Relaxed structures: Rb4Hg2O

Films of Rb4Hg2O with (010) faces were cut to different thicknesses. Each has the bulk's composition, and bare surfaces. Indices refer to the conventional cell of the ordered crystal (C2/m). The in-plane lattice was held at the bulk's, and all atoms relaxed.

Rb4Hg2O (C2/m), relaxed in r2SCAN+D3(BJ)-ATM:
{"group": "C2/m", "cell": {"a": 17.16, "b": 4.26, "c": 7.19, "beta": 90.55}, "sites": [["Hg", "4i", 0.2149, 0, 0.3866], ["O", "2a", 0, 0, 0], ["Rb", "4i", 0.0399, 0.5, 0.2359], ["Rb", "4i", 0.1473, 0, 0.8808]]}

The (010) surface of Rb4Hg2O (C2/m), 4.2 Å film, relaxed in r2SCAN:
14
Lattice="7.2554 -0.0062 0 -0.4171 17.3478 0 0 0 15.1136" pbc="T T F"
Rb 1.525 1.554 6.123
Rb 5.314 15.787 6.123
Hg 4.27 4.471 6.287
Rb 1.066 6.898 6.335
Rb 5.772 10.444 6.335
Hg 2.568 12.871 6.287
O 0 0 7.442
O -0.209 8.674 7.671
Rb 5.981 1.77 8.778
Hg 2.777 4.197 8.826
Hg 4.061 13.145 8.826
Rb 0.858 15.572 8.778
Rb 5.522 7.113 8.991
Rb 1.316 10.228 8.991

The (010) surface of Rb4Hg2O (C2/m), 4.2 Å film, relaxed in PBEsol:
14
Lattice="7.1802 -0.042 0 -0.4985 17.1782 0 0 0 15.1136" pbc="T T F"
Rb 1.541 1.504 6.139
Rb 5.141 15.632 6.139
Hg 4.173 4.418 6.291
Hg 2.508 12.718 6.291
Rb 1.003 6.812 6.359
Rb 5.679 10.324 6.359
O 0 0 7.446
O -0.249 8.589 7.668
Rb 5.928 1.735 8.755
Hg 2.758 4.129 8.822
Hg 3.924 13.007 8.822
Rb 0.754 15.401 8.755
Rb 5.39 7.043 8.974
Rb 1.292 10.094 8.974

The (010) surface of Rb4Hg2O (C2/m), 4.2 Å film, relaxed in r2SCAN+D3(BJ)-ATM:
14
Lattice="7.1807 0.0427 0 -0.2959 17.163 0 0 0 15.1136" pbc="T T F"
Rb 1.491 1.573 6.115
Rb 5.394 15.633 6.115
Hg 4.304 4.425 6.307
Rb 1.126 6.83 6.306
Rb 5.759 10.376 6.306
Hg 2.581 12.781 6.307
O 0 0 7.448
O -0.148 8.581 7.665
Rb 5.907 1.795 8.808
Hg 2.729 4.199 8.806
Hg 4.156 13.007 8.806
Rb 0.978 15.411 8.808
Rb 5.542 7.051 8.998
Rb 1.343 10.155 8.998

The (010) surface of Rb4Hg2O (C2/m), 6.3 Å film, relaxed in r2SCAN:
21
Lattice="7.2554 -0.0062 0 -0.4171 17.3478 0 0 0 17.2271" pbc="T T F"
Rb 0.425 6.49 5.726
Rb 6.413 10.851 5.726
Hg 3.568 4.178 5.861
Hg 3.27 13.163 5.861
Rb 1.66 1.017 6.726
O -0.209 8.674 6.713
Rb 5.178 16.324 6.726
O 0 0 8.614
Rb 6.041 2.696 8.614
Hg 2.645 4.218 8.614
Rb 5.328 8.034 8.614
Rb 1.51 9.307 8.614
Hg 4.193 13.124 8.614
Rb 0.797 14.645 8.614
Rb 1.66 1.017 10.501
O -0.209 8.674 10.514
Rb 5.178 16.324 10.501
Hg 3.568 4.178 11.366
Hg 3.27 13.163 11.366
Rb 0.425 6.49 11.501
Rb 6.413 10.851 11.501

The (010) surface of Rb4Hg2O (C2/m), 6.3 Å film, relaxed in PBEsol:
21
Lattice="7.1802 -0.042 0 -0.4985 17.1782 0 0 0 17.2271" pbc="T T F"
Rb 0.374 6.43 5.764
Rb 6.308 10.707 5.764
Hg 3.452 4.15 5.875
Hg 3.23 12.986 5.875
O -0.249 8.589 6.744
Rb 1.653 1.005 6.754
Rb 5.029 16.132 6.754
O 0 0 8.614
Rb 5.952 2.661 8.614
Hg 2.612 4.187 8.614
Rb 5.226 7.905 8.614
Rb 1.456 9.231 8.614
Hg 4.07 12.949 8.614
Rb 0.73 14.475 8.614
Rb 1.653 1.005 10.474
O -0.249 8.589 10.484
Rb 5.029 16.132 10.474
Hg 3.452 4.15 11.352
Hg 3.23 12.986 11.352
Rb 0.374 6.43 11.463
Rb 6.308 10.707 11.463

The (010) surface of Rb4Hg2O (C2/m), 6.3 Å film, relaxed in r2SCAN+D3(BJ)-ATM:
21
Lattice="7.1807 0.0427 0 -0.2959 17.163 0 0 0 17.2271" pbc="T T F"
Rb 0.478 6.398 5.731
Rb 6.406 10.808 5.731
Hg 3.639 4.125 5.894
Hg 3.246 13.08 5.894
Rb 1.659 0.992 6.711
O -0.148 8.581 6.717
Rb 5.226 16.213 6.711
O 0 0 8.614
Rb 6.019 2.725 8.614
Hg 2.61 4.193 8.614
Rb 5.314 7.996 8.614
Rb 1.571 9.21 8.614
Hg 4.275 13.013 8.614
Rb 0.866 14.481 8.614
Rb 1.659 0.992 10.516
O -0.148 8.581 10.51
Rb 5.226 16.213 10.516
Hg 3.639 4.125 11.333
Hg 3.246 13.08 11.333
Rb 0.478 6.398 11.496
Rb 6.406 10.808 11.496

The (010) surface of Rb4Hg2O (C2/m), 8.5 Å film, relaxed in r2SCAN:
28
Lattice="7.2554 -0.0062 0 -0.4171 17.3478 0 0 0 19.3407" pbc="T T F"
Rb 0.244 6.482 6.115
Rb 6.594 10.86 6.115
Rb 1.699 1.091 6.258
Rb 5.14 16.25 6.258
Hg 3.902 5.409 7.303
O -0.209 8.674 7.256
Hg 2.936 11.933 7.303
O 0 0 7.945
Rb 6.209 2.533 8.281
Rb 0.629 14.809 8.281
Hg 2.451 3.525 8.866
Hg 4.388 13.817 8.866
Rb 5.281 8.306 9.057
Rb 1.557 9.035 9.057
Rb 1.766 0.361 10.283
Rb 5.072 16.98 10.283
Hg 4.596 5.143 10.475
Hg 2.242 12.198 10.475
Rb 0.838 6.135 11.059
Rb 6 11.207 11.059
O -0.209 8.674 11.395
Hg 3.145 3.259 12.037
Hg 3.693 14.082 12.037
O 0 0 12.085
Rb 5.348 7.576 13.083
Rb 1.49 9.765 13.083
Rb 6.803 2.186 13.226
Rb 0.036 15.156 13.226

The (010) surface of Rb4Hg2O (C2/m), 8.5 Å film, relaxed in PBEsol:
28
Lattice="7.1802 -0.042 0 -0.4985 17.1782 0 0 0 19.3407" pbc="T T F"
Rb 0.197 6.396 6.166
Rb 6.485 10.74 6.166
Rb 1.696 1.129 6.339
Rb 4.986 16.007 6.339
O -0.249 8.589 7.248
Hg 3.808 5.265 7.317
Hg 2.873 11.871 7.317
O 0 0 7.959
Rb 6.074 2.446 8.252
Rb 0.608 14.69 8.252
Hg 2.314 3.525 8.961
Rb 5.19 8.165 9.024
Rb 1.492 8.971 9.024
Hg 4.368 13.611 8.961
Rb 1.741 0.382 10.317
Rb 4.94 16.754 10.317
Hg 4.617 5.022 10.379
Hg 2.065 12.115 10.379
Rb 0.857 6.101 11.089
Rb 5.825 11.035 11.089
O -0.249 8.589 11.381
Hg 3.122 3.282 12.023
Hg 3.559 13.854 12.023
O 0 0 12.093
Rb 5.235 7.418 13.001
Rb 1.446 9.718 13.001
Rb 6.734 2.151 13.175
Rb -0.052 14.985 13.175

The (010) surface of Rb4Hg2O (C2/m), 8.5 Å film, relaxed in r2SCAN+D3(BJ)-ATM:
28
Lattice="7.1807 0.0427 0 -0.2959 17.163 0 0 0 19.3407" pbc="T T F"
Rb 0.271 6.391 6.126
Rb 6.614 10.814 6.126
Rb 1.699 1.069 6.242
Rb 5.186 16.137 6.242
Hg 3.867 5.431 7.35
O -0.148 8.581 7.274
Hg 3.017 11.774 7.35
O 0 0 7.934
Rb 6.17 2.578 8.274
Rb 0.715 14.628 8.274
Hg 2.466 3.469 8.853
Hg 4.419 13.736 8.853
Rb 5.266 8.306 9.074
Rb 1.619 8.899 9.074
Rb 1.767 0.318 10.267
Rb 5.118 16.888 10.267
Hg 4.567 5.155 10.487
Hg 2.318 12.051 10.487
Rb 0.863 6.046 11.066
Rb 6.022 11.16 11.066
O -0.148 8.581 11.407
Hg 3.165 3.193 11.991
Hg 3.72 14.013 11.991
O 0 0 12.066
Rb 5.334 7.556 13.099
Rb 1.551 9.65 13.099
Rb 6.762 2.233 13.215
Rb 0.123 14.973 13.215

The (010) surface of Rb4Hg2O (C2/m), 10.6 Å film, relaxed in r2SCAN:
35
Lattice="7.2554 -0.0062 0 -0.4171 17.3478 0 0 0 21.4543" pbc="T T F"
Rb 0.404 6.511 5.713
Rb 6.435 10.831 5.713
Hg 4.103 5.044 6.425
Hg 2.736 12.297 6.425
Rb 1.646 1.075 6.651
Rb 5.193 16.266 6.651
O -0.209 8.674 6.832
Rb 5.976 2.509 8.442
Rb 0.862 14.833 8.442
O 0 0 8.48
Hg 2.369 4.047 8.536
Hg 4.47 13.294 8.536
Rb 5.274 8.129 8.637
Rb 1.564 9.212 8.637
Rb 1.523 0.928 10.727
Hg 4.101 4.93 10.727
Rb 0.387 6.133 10.727
O -0.209 8.674 10.727
Rb 6.451 11.208 10.727
Hg 2.737 12.412 10.727
Rb 5.316 16.413 10.727
Rb 5.274 8.129 12.818
Rb 1.564 9.212 12.818
Hg 2.369 4.047 12.918
Hg 4.47 13.294 12.918
O 0 0 12.974
Rb 5.976 2.509 13.012
Rb 0.862 14.833 13.012
O -0.209 8.674 14.622
Rb 1.646 1.075 14.803
Rb 5.193 16.266 14.803
Hg 4.103 5.044 15.029
Hg 2.736 12.297 15.029
Rb 0.404 6.511 15.742
Rb 6.435 10.831 15.742

The (010) surface of Rb4Hg2O (C2/m), 10.6 Å film, relaxed in PBEsol:
35
Lattice="7.1802 -0.042 0 -0.4985 17.1782 0 0 0 21.4543" pbc="T T F"
Rb 0.412 6.453 5.783
Rb 6.269 10.684 5.783
Hg 4.069 4.676 6.247
Hg 2.613 12.46 6.247
Rb 1.665 1.036 6.709
Rb 5.017 16.1 6.709
O -0.249 8.589 6.876
O 0 0 8.504
Rb 5.935 2.457 8.48
Hg 2.395 4.033 8.497
Hg 4.287 13.103 8.497
Rb 0.746 14.679 8.48
Rb 5.201 7.897 8.654
Rb 1.481 9.239 8.654
Rb 1.527 0.934 10.727
Hg 4.071 4.792 10.727
Rb 0.468 6.089 10.727
O -0.249 8.589 10.727
Rb 6.214 11.048 10.727
Hg 2.61 12.344 10.727
Rb 5.155 16.202 10.727
Rb 5.201 7.897 12.801
Rb 1.481 9.239 12.801
O 0 0 12.951
Rb 5.935 2.457 12.975
Hg 2.395 4.033 12.957
Hg 4.287 13.103 12.957
Rb 0.746 14.679 12.975
O -0.249 8.589 14.579
Rb 1.665 1.036 14.745
Rb 5.017 16.1 14.745
Hg 4.069 4.676 15.207
Hg 2.613 12.46 15.207
Rb 0.412 6.453 15.672
Rb 6.269 10.684 15.672

The (010) surface of Rb4Hg2O (C2/m), 10.6 Å film, relaxed in r2SCAN+D3(BJ)-ATM:
35
Lattice="7.1807 0.0427 0 -0.2959 17.163 0 0 0 21.4543" pbc="T T F"
Rb 0.451 6.419 5.73
Rb 6.434 10.787 5.73
Hg 4.104 5.069 6.474
Hg 2.78 12.137 6.474
Rb 1.633 1.068 6.649
Rb 5.251 16.138 6.649
O -0.148 8.581 6.851
O 0 0 8.492
Rb 5.926 2.548 8.474
Hg 2.353 4.017 8.544
Hg 4.532 13.189 8.544
Rb 0.959 14.657 8.474
Rb 5.249 8.14 8.65
Rb 1.636 9.066 8.65
Rb 1.533 0.912 10.727
Hg 4.052 4.966 10.727
Rb 0.377 6.045 10.727
O -0.148 8.581 10.727
Rb 6.508 11.161 10.727
Hg 2.833 12.24 10.727
Rb 5.352 16.294 10.727
Rb 5.249 8.14 12.805
Rb 1.636 9.066 12.805
Hg 2.353 4.017 12.91
Hg 4.532 13.189 12.91
O 0 0 12.962
Rb 5.926 2.548 12.981
Rb 0.959 14.657 12.981
O -0.148 8.581 14.603
Rb 1.633 1.068 14.805
Rb 5.251 16.138 14.805
Hg 4.104 5.069 14.98
Hg 2.78 12.137 14.98
Rb 0.451 6.419 15.724
Rb 6.434 10.787 15.724
